Relaxed structures: Ta2MoHg

Hydrostatic pressure was applied to Ta2MoHg. The atoms and the lattice relaxed at each pressure.

Ta2MoHg (Fm-3m), at 4 GPa, relaxed in PBEsol (VASP):
{"group": "Fm-3m", "cell": {"a": 6.501}, "sites": [["Hg", "4a", 0, 0, 0], ["Mo", "4b", 0, 0, 0.5], ["Ta", "8c", 0.25, 0.25, 0.25]]}

Ta2MoHg (Fm-3m), at 8 GPa, relaxed in PBEsol (VASP):
{"group": "Fm-3m", "cell": {"a": 6.464}, "sites": [["Hg", "4a", 0, 0, 0], ["Mo", "4b", 0, 0, 0.5], ["Ta", "8c", 0.25, 0.25, 0.25]]}

Ta2MoHg (Fm-3m), at 12 GPa, relaxed in PBEsol (VASP):
{"group": "Fm-3m", "cell": {"a": 6.431}, "sites": [["Hg", "4a", 0, 0, 0], ["Mo", "4b", 0, 0, 0.5], ["Ta", "8c", 0.25, 0.25, 0.25]]}
